Tetragonal CaTiO2Te from first principles

This crystal was modelled from CaTiO2Se (P4/mmm; itself made from CaTiO3 by substitution) by replacing Se by Te.

Method
PBE: plane-wave DFT (VASP), gave the structure
G0W0@PBE: many-body GW (VASP), at the PBE geometry
MACE-MPA-0: machine-learned potential, relaxed for itself

Computing times, on virtual CPUs of a shared server
Method | k-points | One run
PBE (VASP) | 7×7×5 | not given
MS2 (GPAW) | 7×7×5 | 2.6 min on 2 CPUs
HSE06 (VASP) | 4×4×3 | not given
G0W0@PBE (VASP) | 3×3×2 | not given
MACE-MPA-0 | n/a | under 1 s on 1 CPU
One run is the wall time to compute the 5-atom cell from scratch, at fixed geometry with those k-points, plus any analysis of its bands, orbitals and charges, which differs between methods.

A machine-learned potential finds that this structure, once disturbed, distorts and gains at least 379 meV per atom. The G0W0@PBE k-mesh misses a band edge, which was reached by a step of 0.38 eV along the PBE bands. Spin-orbit coupling is left out of the properties listed below, though the crystal holds Te.

Structure
The crystal is tetragonal (P4/mmm). Its primitive cell in extended XYZ format, in Å:
5
Lattice="4.035 0 0 0 4.035 0 0 0 5.6255" pbc="T T T"
O 0 2.017 0
O 2.017 0 0
Ca 2.017 2.017 2.813
Ti 0 0 0
Te 0 0 2.813

Properties
Property | Method and value
Band gap (eV) | PBE gives 0.67, G0W0@PBE gives 1.30
Formation energy (eV/atom) | PBE gives −1.934, MACE-MPA-0 gives −1.963
Volume per atom (Å³) | PBE gives 18.32, MACE-MPA-0 gives 18.27
Bulk modulus (GPa) | PBE gives 88, MACE-MPA-0 gives 78
Harmonic-mean electron mass (m_e) | PBE gives 0.421
Shear modulus (GPa) | PBE gives 48, MACE-MPA-0 gives 29

In PBE the gap is indirect; the valence edge is mainly O p; the conduction edge is mainly Ti d. The hybrid HSE06 in the program VASP disagrees on the band gap, giving 1.64 eV.

Stability
At 0 K, PBE finds it unstable, with imaginary vibration at the zone centre (down to 431i cm⁻¹).